Relaxed structures: Sc2O3

In Sc2O3, one Sc atom in 12 (site 3 of 3) was replaced by Sn, La or Pb. All runs used one cell of 30 atoms, in which the atoms and the lattice relaxed.

Sn substituting for Sc (site 3 of 3) in Sc2O3 (C2/m), 1 in 12, relaxed in r2SCAN:
30
Lattice="0.0002 -6.4047 -0.0002 6.6413 -1.6014 0.0097 -1.4621 3.2027 7.8852" pbc="T T T"
O 0.024 -6.382 0.03
O -0.003 -3.226 0.016
O 4.293 -6.413 0.327
O 4.291 -3.194 0.292
Sc 2.336 -6.419 1.097
Sc 2.37 -3.189 1.089
Sn 5.999 -6.405 1.394
Sc 5.942 -3.203 1.482
O 1.246 -4.797 2.202
O 1.237 -1.608 2.208
O 5.665 -4.85 2.673
O 5.673 -1.556 2.677
O 3.272 -3.197 2.997
O 3.24 -0.004 3.007
Sc 1.112 -3.188 3.835
Sc 1.125 -0.016 3.835
Sc 4.057 -4.799 4.072
Sc 4.074 -1.603 4.077
O 1.908 -4.8 4.903
O 1.886 -1.604 4.928
O -0.518 -3.224 5.182
O -0.515 0.023 5.186
O 3.935 -3.203 5.716
O 3.919 -0.001 5.71
Sc -0.726 -1.601 6.374
Sc -0.773 1.602 6.424
Sc 2.828 -1.592 6.806
Sc 2.817 1.593 6.787
O 0.9 -1.604 7.607
O 0.895 1.605 7.593

Sn substituting for Sc (site 3 of 3) in Sc2O3 (C2/m), 1 in 12, relaxed in PBEsol:
30
Lattice="0.0005 -6.3975 -0.0005 6.5975 -1.5999 0.0085 -1.454 3.1995 7.8523" pbc="T T T"
O 6.587 -4.782 0.011
O 0.031 -0.019 0.022
O 4.235 -6.405 0.287
O 4.255 -3.192 0.287
Sc 2.312 -6.412 1.08
Sc 2.354 -3.186 1.087
Sn 5.946 -6.397 1.402
Sc 5.926 -3.2 1.453
O 1.268 -4.793 2.211
O 1.255 -1.604 2.198
O 5.653 -4.81 2.687
O 5.659 -1.589 2.688
O 3.253 -3.193 2.994
O 3.254 -0.006 2.983
Sc 1.099 -3.182 3.819
Sc 1.107 -0.017 3.815
Sc 4.036 -4.792 4.052
Sc 4.051 -1.603 4.058
O 1.876 -4.799 4.885
O 1.865 -1.597 4.903
O -0.523 -3.21 5.167
O -0.523 0.014 5.166
O 3.895 -3.2 5.688
O 3.883 0 5.673
Sc -0.739 -1.597 6.357
Sc -0.768 1.6 6.392
Sc 2.804 -1.586 6.779
Sc 2.792 1.587 6.758
O 0.882 -1.591 7.583
O 0.89 1.593 7.566

Sn substituting for Sc (site 3 of 3) in Sc2O3 (C2/m), 1 in 12, relaxed in r2SCAN+rVV10:
30
Lattice="0.0002 -6.3914 -0.0008 6.617 -1.5981 0.0097 -1.4567 3.1968 7.8709" pbc="T T T"
O 0.022 -6.373 0.026
O -0.002 -3.215 0.013
O 4.276 -6.4 0.325
O 4.276 -3.188 0.292
Sc 2.329 -6.407 1.095
Sc 2.36 -3.182 1.088
Sn 5.979 -6.391 1.39
Sc 5.916 -3.195 1.483
O 1.248 -4.787 2.198
O 1.236 -1.605 2.203
O 5.65 -4.84 2.672
O 5.66 -1.552 2.677
O 3.269 -3.189 2.988
O 3.235 -0.005 3.001
Sc 1.102 -3.18 3.826
Sc 1.117 -0.015 3.826
Sc 4.045 -4.789 4.066
Sc 4.062 -1.599 4.072
O 1.897 -4.789 4.894
O 1.871 -1.601 4.921
O -0.523 -3.219 5.169
O -0.518 0.025 5.173
O 3.918 -3.194 5.705
O 3.9 -0.001 5.698
Sc -0.72 -1.597 6.359
Sc -0.771 1.599 6.415
Sc 2.819 -1.589 6.793
Sc 2.807 1.59 6.774
O 0.896 -1.6 7.594
O 0.892 1.603 7.579

Sn substituting for Sc (site 3 of 3) in Sc2O3 (C2/m), 1 in 12, relaxed in HSE06:
30
Lattice="0.0015 -6.4277 -0.0003 6.6496 -1.6085 0.013 -1.4606 3.2145 7.8597" pbc="T T T"
O 0.037 -0.046 0.02
O 4.252 -6.434 0.263
O 4.286 -3.207 0.285
Sc 2.328 -6.44 1.07
Sc 2.378 -3.203 1.088
Sn 5.976 -6.427 1.431
Sc 5.993 -3.216 1.434
O 1.273 -4.819 2.231
O 1.263 -1.611 2.209
O 5.692 -4.813 2.695
O 5.696 -1.619 2.693
O 3.271 -3.209 3.004
O 3.29 -0.005 2.978
Sc 1.121 -3.198 3.845
Sc 1.12 -0.017 3.839
Sc 4.067 -4.816 4.041
Sc 4.077 -1.611 4.047
O 1.893 -4.827 4.893
O 1.906 -1.602 4.902
O -0.492 -3.21 5.19
O -0.501 -0.003 5.184
O 3.938 -3.222 5.686
O 3.938 0.005 5.661
Sc -0.767 -1.606 6.393
Sc -0.765 1.605 6.392
Sc 2.83 -1.593 6.793
Sc 2.812 1.595 6.771
O 0.886 -1.59 7.601
O 0.899 1.592 7.583
O 5.163 -1.563 7.866

La substituting for Sc (site 3 of 3) in Sc2O3 (C2/m), 1 in 12, relaxed in r2SCAN:
30
Lattice="0.0219 -6.4976 0.0164 6.6635 -1.6471 0.0773 -1.4018 3.2337 7.995" pbc="T T T"
O 4.063 -6.509 0.073
O 0.176 -0.078 0.053
O 4.35 -3.168 0.384
Sc 2.192 -6.497 0.968
Sc 2.471 -3.244 1.196
Sc 6.086 -3.308 1.541
La 5.733 -6.556 1.64
O 1.394 -1.62 2.217
O 1.375 -4.948 2.316
O 5.87 -4.717 2.985
O 5.827 -1.897 2.968
O 3.608 -0.038 3.037
O 3.34 -3.28 3.141
Sc 1.136 -0.043 3.901
Sc 1.185 -3.26 3.957
Sc 4.168 -4.872 4.211
Sc 4.146 -1.692 4.203
O 1.945 -4.918 4.967
O 1.974 -1.622 4.98
O -0.442 0.007 5.314
O -0.376 -3.255 5.381
O 4.021 -3.306 5.807
O 3.955 0.02 5.818
Sc -0.705 -1.596 6.509
Sc -0.765 1.61 6.528
Sc 2.745 1.575 6.845
Sc 2.9 -1.58 6.953
O 0.89 1.471 7.708
O 0.928 -1.502 7.752
O 5.057 -1.594 7.966

La substituting for Sc (site 3 of 3) in Sc2O3 (C2/m), 1 in 12, relaxed in PBEsol:
30
Lattice="0.0219 -6.4689 0.0155 6.6129 -1.64 0.0728 -1.3959 3.2205 7.9591" pbc="T T T"
O 4.033 -6.482 0.076
O 0.169 -0.075 0.051
O 4.317 -3.156 0.375
Sc 2.177 -6.469 0.963
Sc 2.453 -3.231 1.191
Sc 6.042 -3.294 1.525
La 5.693 -6.527 1.628
O 1.393 -1.609 2.209
O 1.37 -4.926 2.303
O 5.79 -1.887 2.948
O 5.837 -4.697 2.964
O 3.592 -0.035 3.022
O 3.319 -3.266 3.128
Sc 1.176 -3.245 3.932
Sc 1.125 -0.043 3.877
Sc 4.149 -4.851 4.196
Sc 4.12 -1.681 4.187
O 1.913 -4.896 4.947
O 1.948 -1.614 4.958
O -0.401 -3.237 5.345
O -0.461 0.007 5.282
O 3.973 -3.29 5.783
O 3.914 0.02 5.788
Sc -0.708 -1.588 6.479
Sc -0.762 1.605 6.493
Sc 2.723 1.569 6.813
Sc 2.873 -1.573 6.919
O 0.917 -1.495 7.716
O 0.877 1.466 7.677
O 5.013 -1.59 7.927

La substituting for Sc (site 3 of 3) in Sc2O3 (C2/m), 1 in 12, relaxed in r2SCAN+rVV10:
30
Lattice="0.0212 -6.4829 0.0155 6.64 -1.6428 0.0746 -1.3993 3.2274 7.976" pbc="T T T"
O 0.169 -0.076 0.048
O 4.05 -6.494 0.071
O 4.335 -3.164 0.38
Sc 2.191 -6.483 0.974
Sc 2.458 -3.237 1.193
Sc 6.063 -3.3 1.531
La 5.712 -6.54 1.633
O 1.388 -1.617 2.216
O 1.37 -4.93 2.311
O 5.847 -4.704 2.975
O 5.807 -1.891 2.959
O 3.581 -0.036 3.018
O 3.329 -3.27 3.131
Sc 1.177 -3.251 3.942
Sc 1.132 -0.043 3.89
Sc 4.153 -4.86 4.201
Sc 4.134 -1.686 4.195
O 1.932 -4.906 4.958
O 1.962 -1.618 4.972
O -0.447 0.007 5.297
O -0.385 -3.247 5.362
O 4.001 -3.296 5.791
O 3.94 0.018 5.796
Sc -0.704 -1.593 6.497
Sc -0.759 1.608 6.51
Sc 2.74 1.571 6.829
Sc 2.887 -1.576 6.931
O 0.923 -1.5 7.734
O 0.886 1.471 7.693
O 5.044 -1.59 7.946

La substituting for Sc (site 3 of 3) in Sc2O3 (C2/m), 1 in 12, relaxed in HSE06:
30
Lattice="0.0209 -6.4911 0.0166 6.6594 -1.6445 0.0772 -1.4005 3.23 7.9802" pbc="T T T"
O 4.063 -6.503 0.073
O 0.175 -0.078 0.058
O 4.345 -3.166 0.381
Sc 2.186 -6.49 0.961
Sc 2.469 -3.238 1.189
Sc 6.081 -3.302 1.542
La 5.729 -6.547 1.642
O 1.389 -1.615 2.211
O 1.37 -4.949 2.312
O 5.864 -4.712 2.98
O 5.819 -1.892 2.96
O 3.622 -0.038 3.03
O 3.331 -3.276 3.131
Sc 1.128 -0.042 3.899
Sc 1.187 -3.257 3.956
Sc 4.154 -4.867 4.196
Sc 4.136 -1.691 4.188
O 1.952 -4.915 4.953
O 1.98 -1.618 4.966
O -0.438 0.008 5.309
O -0.362 -3.253 5.381
O 4.024 -3.305 5.79
O 3.954 0.023 5.81
Sc -0.707 -1.595 6.498
Sc -0.769 1.609 6.519
Sc 2.74 1.574 6.834
Sc 2.9 -1.578 6.944
O 0.927 -1.502 7.739
O 0.889 1.472 7.695
O 5.049 -1.592 7.954

Pb substituting for Sc (site 3 of 3) in Sc2O3 (C2/m), 1 in 12, spin-polarized, relaxed in r2SCAN:
30
Lattice="0.012 -6.4576 0.0063 6.6764 -1.6268 0.0303 -1.4527 3.2238 7.9451" pbc="T T T"
O 0.16 -0.087 0.017
O 4.147 -6.47 0.131
O 4.339 -3.188 0.316
Sc 2.265 -6.467 1.022
Sc 2.439 -3.224 1.139
Sc 6.07 -3.257 1.44
Pb 5.843 -6.481 1.571
O 1.331 -1.625 2.207
O 1.324 -4.866 2.283
O 5.796 -4.696 2.877
O 5.774 -1.813 2.862
O 3.436 -0.014 2.975
O 3.301 -3.245 3.074
Sc 1.138 -3.22 3.905
Sc 1.107 -0.032 3.888
Sc 4.113 -4.842 4.122
Sc 4.098 -1.643 4.117
O 1.894 -4.871 4.935
O 1.947 -1.605 4.939
O -0.434 -3.213 5.301
O -0.478 -0.016 5.265
O 3.968 -3.27 5.744
O 3.952 0.023 5.721
Sc -0.774 -1.602 6.502
Sc -0.763 1.609 6.459
Sc 2.772 1.584 6.809
Sc 2.874 -1.582 6.88
O 0.899 -1.539 7.694
O 0.889 1.524 7.662
O 5.099 -1.552 7.862

Pb substituting for Sc (site 3 of 3) in Sc2O3 (C2/m), 1 in 12, spin-polarized, relaxed in PBEsol:
30
Lattice="0.0118 -6.4296 0.0049 6.6309 -1.6197 0.0271 -1.446 3.2115 7.9128" pbc="T T T"
O 0.152 -0.084 0.017
O 4.116 -6.443 0.13
O 4.307 -3.175 0.313
Sc 2.253 -6.438 1.019
Sc 2.425 -3.212 1.138
Sc 6.041 -3.243 1.416
Pb 5.8 -6.452 1.566
O 1.341 -1.613 2.196
O 1.336 -4.847 2.275
O 5.743 -1.821 2.844
O 5.769 -4.659 2.859
O 3.431 -0.012 2.964
O 3.277 -3.23 3.07
Sc 1.133 -3.204 3.881
Sc 1.096 -0.033 3.863
Sc 4.097 -4.817 4.111
Sc 4.076 -1.636 4.106
O 1.861 -4.85 4.92
O 1.923 -1.595 4.917
O -0.5 -0.016 5.232
O -0.459 -3.195 5.267
O 3.924 -3.255 5.723
O 3.915 0.023 5.7
Sc -0.755 1.603 6.42
Sc -0.778 -1.594 6.476
Sc 2.847 -1.572 6.849
Sc 2.748 1.577 6.78
O 0.876 1.519 7.63
O 0.889 -1.531 7.658
O 5.058 -1.547 7.83

Pb substituting for Sc (site 3 of 3) in Sc2O3 (C2/m), 1 in 12, spin-polarized, relaxed in r2SCAN+rVV10:
30
Lattice="0.0106 -6.4432 0.0059 6.6481 -1.6218 0.0286 -1.4478 3.2168 7.9302" pbc="T T T"
O 0.145 -0.083 0.01
O 4.132 -6.455 0.132
O 4.319 -3.185 0.316
Sc 2.259 -6.452 1.025
Sc 2.422 -3.217 1.136
Sc 6.044 -3.248 1.431
Pb 5.814 -6.464 1.569
O 1.33 -1.617 2.203
O 1.322 -4.855 2.278
O 5.776 -4.68 2.87
O 5.754 -1.808 2.854
O 3.427 -0.011 2.966
O 3.289 -3.237 3.068
Sc 1.132 -3.212 3.895
Sc 1.101 -0.031 3.876
Sc 4.101 -4.828 4.118
Sc 4.086 -1.639 4.112
O 1.878 -4.859 4.93
O 1.931 -1.6 4.931
O -0.487 -0.017 5.249
O -0.448 -3.205 5.283
O 3.942 -3.259 5.733
O 3.931 0.02 5.71
Sc -0.755 1.605 6.444
Sc -0.774 -1.6 6.492
Sc 2.767 1.579 6.799
Sc 2.857 -1.578 6.862
O 0.885 1.524 7.647
O 0.893 -1.539 7.677
O 5.088 -1.549 7.852
